Relaxed structures: Fe5Ni3

One point defect at a time was put into Fe5Ni3: Fe-on-Ni antisite (next to 8 Fe and 4 Ni); Ni vacancy (next to 10 Fe and 2 Ni). The perfect cell has 32 atoms. Its lattice was held, and the atoms relaxed.

A neutral Fe-on-Ni antisite (next to 8 Fe and 4 Ni) in Fe5Ni3 (Cmmm), 32-atom cell, spin-polarized, relaxed in PBEsol:
{"group": "Fmmm", "cell": {"a": 6.986, "b": 13.896, "c": 14.302}, "sites": [["Fe", "4a", 0, 0, 0], ["Fe", "8h", 0, 0.2464, 0], ["Fe", "8i", 0, 0, 0.2508], ["Fe", "16j", 0.25, 0.25, 0.1276], ["Fe", "16m", 0, 0.1248, 0.1261], ["Fe", "16m", 0, 0.1264, 0.3756], ["Fe", "16n", 0.2474, 0, 0.3767], ["Ni", "4b", 0, 0, 0.5], ["Ni", "8c", 0, 0.25, 0.25], ["Ni", "16k", 0.25, 0.1251, 0.25], ["Ni", "16o", 0.2468, 0.1257, 0.5]]}

A neutral Fe-on-Ni antisite (next to 8 Fe and 4 Ni) in Fe5Ni3 (Cmmm), 32-atom cell, spin-polarized, relaxed in r2SCAN (doubtful: it relaxed to a cell whose proportions differ from the given one's by over 8%):
{"group": "Fmmm", "cell": {"a": 7.348, "b": 13.509, "c": 14.718}, "sites": [["Fe", "4a", 0, 0, 0], ["Fe", "8h", 0, 0.2466, 0], ["Fe", "8i", 0, 0, 0.2496], ["Fe", "16j", 0.25, 0.25, 0.1314], ["Fe", "16m", 0, 0.1247, 0.1271], ["Fe", "16m", 0, 0.1261, 0.3747], ["Fe", "16n", 0.2446, 0, 0.3796], ["Ni", "4b", 0, 0, 0.5], ["Ni", "8c", 0, 0.25, 0.25], ["Ni", "16k", 0.25, 0.1224, 0.25], ["Ni", "16o", 0.2484, 0.1282, 0.5]]}

A neutral Ni vacancy (next to 10 Fe and 2 Ni) in Fe5Ni3 (Cmmm), 32-atom cell, spin-polarized, relaxed in PBEsol:
{"group": "Fmm2", "cell": {"a": 6.986, "b": 14.302, "c": 13.896}, "sites": [["Fe", "8b", 0.25, 0.25, 0.4995], ["Fe", "8c", 0, 0.1195, 0.9982], ["Fe", "8c", 0, 0.1226, 0.4998], ["Fe", "8c", 0, 0.1263, 0.251], ["Fe", "8c", 0, 0.1288, 0.7494], ["Fe", "8d", 0.2393, 0, 0.7541], ["Fe", "16e", 0.2476, 0.1244, 0.8751], ["Fe", "16e", 0.2499, 0.1243, 0.6249], ["Ni", "4a", 0, 0, 0.1265], ["Ni", "4a", 0, 0, 0.375], ["Ni", "4a", 0, 0, 0.6251], ["Ni", "8b", 0.25, 0.25, 0.2496], ["Ni", "8c", 0, 0.2491, 0.1242], ["Ni", "8c", 0, 0.2496, 0.8749], ["Ni", "8d", 0.2487, 0, 0.9986]]}

A neutral Ni vacancy (next to 10 Fe and 2 Ni) in Fe5Ni3 (Cmmm), 32-atom cell, spin-polarized, relaxed in r2SCAN (doubtful: it relaxed to a cell whose proportions differ from the given one's by over 8%):
{"group": "Fmm2", "cell": {"a": 7.348, "b": 14.718, "c": 13.509}, "sites": [["Fe", "8b", 0.25, 0.25, 0.0008], ["Fe", "8c", 0, 0.1134, 0.9956], ["Fe", "8c", 0, 0.1185, 0.5013], ["Fe", "8c", 0, 0.1311, 0.2501], ["Fe", "8c", 0, 0.1327, 0.7497], ["Fe", "8d", 0.2415, 0, 0.756], ["Fe", "16e", 0.2458, 0.1236, 0.1239], ["Fe", "16e", 0.2468, 0.1269, 0.3753], ["Ni", "4a", 0, 0, 0.1275], ["Ni", "4a", 0, 0, 0.3713], ["Ni", "4a", 0, 0, 0.6328], ["Ni", "8b", 0.25, 0.25, 0.2486], ["Ni", "8c", 0, 0.2472, 0.8783], ["Ni", "8c", 0, 0.2497, 0.6202], ["Ni", "8d", 0.2471, 0, 0.4977]]}
